Computed properties of RbMg2BO3F2 (R32)

This crystal was built from CsBe2BO3F2 (R32) by replacing Cs by Rb, then replacing Be by Mg.

We optimised the atoms and lattice with plane-wave PBE in VASP, keeping the symmetry. We then ran mBJ (VASP) on the result. For comparison we relaxed it with the machine-learned potential SevenNet-l3i5.

Computing times, on virtual CPUs of a shared server
Method | k-points | One run
PBE (VASP) | 7×7×7 | 3.3 min on 1 CPU
mBJ (VASP) | 7×7×7 | 7.4 min on 1 CPU
SevenNet-l3i5 | n/a | under 1 s on 1 CPU
One run is the wall time to compute the 9-atom cell from scratch, at fixed geometry with those k-points, plus any analysis of its bands, orbitals and charges, which differs between methods.

In PBE, the valence edge lies off the points of symmetry and was only roughly located, which at times puts the hole mass 10% or more off.

The crystal is trigonal (R32). Its primitive cell in POSCAR format:
RbMg2BO3F2
1.0
4.9443 0 0
2.4722 -4.2819 0
0 2.8546 -7.6138
Mg B O F Rb
2 1 3 2 1
Direct
0.7985 0.403 0.6045
0.2015 0.597 0.3955
0.5 0 0.5
0.2202 0 0.5
0.5 0.2798 0.5
0.7798 0.7202 0.5
0.7169 0.5662 0.8493
0.2831 0.4338 0.1507
0 0 0

Rb has 6 F at 3.08 Å; Mg has 1 F at 1.86 and 3 O at 1.96 Å; B has 3 O at 1.38 Å.

Property | Method and value
Band gap (eV) | PBE gives 4.40, mBJ gives 8.34
Formation energy (eV/atom) | PBE gives −2.813, SevenNet-l3i5 gives −2.809
Volume per atom (Å³) | PBE gives 17.91, SevenNet-l3i5 gives 18.07
Bulk modulus (GPa) | SevenNet-l3i5 gives 26
Harmonic-mean electron mass (m_e) | PBE gives 0.570, mBJ gives 0.697
Harmonic-mean hole mass (m_e) | PBE gives 3.68, mBJ gives 4.93

In PBE the gap is indirect; the valence edge is mainly O p; the conduction edge is mainly O s, Mg s and Rb s.

At 0 K, SevenNet-l3i5 finds a vibration that is very soft or unstable.